Computed properties of W3GaAl3Ge2 (C2)

The starting structure is a calculated one, made by putting other elements into a structure from the Materials Project or the Crystallography Open Database and relaxing it with the learned potential PET-OMat.

Method
Structure relaxed by r2SCAN in our DFT code. Also run on that structure: the hybrid HSE06 (our DFT code). Relaxed separately: PBEsol (our DFT code) and the machine-learned potential PET-OMat-S.

Computing times, on virtual CPUs of a shared AMD EPYC server
Method | k-points | One run
r2SCAN (our DFT code) | 7×7×5 | 90 s on 1 CPU
r2SCAN (GPAW) | 7×7×5 | not given
PBEsol (our DFT code) | 7×7×5 | 60 s on 1 CPU
r2SCAN+SOC (our DFT code) | 7×7×5 | 1.9 min on 2 CPUs
HSE06 (our DFT code) | 7×7×5 | 80 s on 4 CPUs
PET-OMat-S | n/a | under 1 s on 1 CPU
One run is the wall time to compute the 9-atom cell from scratch, at fixed geometry with those k-points, plus any analysis of its bands, orbitals and charges, which differs between methods.

HSE06 tends to make a metal's bands too wide and its moments too large, so a GGA is often nearer to measurement. The density of states is a broadened average over interpolated bands, and can be 20% or more from the value at the Fermi level itself.

Structure
The crystal is monoclinic (C2). Its primitive cell in extended XYZ format, in Å:
9
Lattice="2.4146 -4.1788 -0.0025 2.4146 4.1788 -0.0025 -0.036 0 6.6724" pbc="T T T"
Al 2.415 -1.363 -0.003
Al 1.149 0.815 4.473
Al 3.645 0.815 2.195
Ga 2.415 1.413 -0.003
Ge 3.521 -0.544 4.459
Ge 1.272 -0.544 2.208
W 2.415 4.174 -0.003
W 1.1 -1.944 4.409
W 3.693 -1.944 2.258

Properties
Formation energy (eV/atom): r2SCAN gives −0.068, PBEsol gives −0.116, PET-OMat-S gives −0.055
Volume per atom (Å³): r2SCAN gives 14.96, PBEsol gives 14.85, PET-OMat-S gives 15.31
Bulk modulus (GPa): PBEsol gives 184, PET-OMat-S gives 164
Density of states at E_F (states/eV per atom): r2SCAN gives 0.29, HSE06 gives 0.22, PBEsol gives 0.31
Shear modulus (GPa): PBEsol gives 112, PET-OMat-S gives 90
Debye temperature from elasticity (K): PBEsol gives 439, PET-OMat-S gives 396
Highest phonon at Γ (cm⁻¹): PBEsol gives 378, PET-OMat-S gives 363

It has no band gap in r2SCAN, and the states at the Fermi level are mainly W d. It has none in HSE06 either.

Stability
At 0 K, PBEsol finds no imaginary vibration at the zone centre.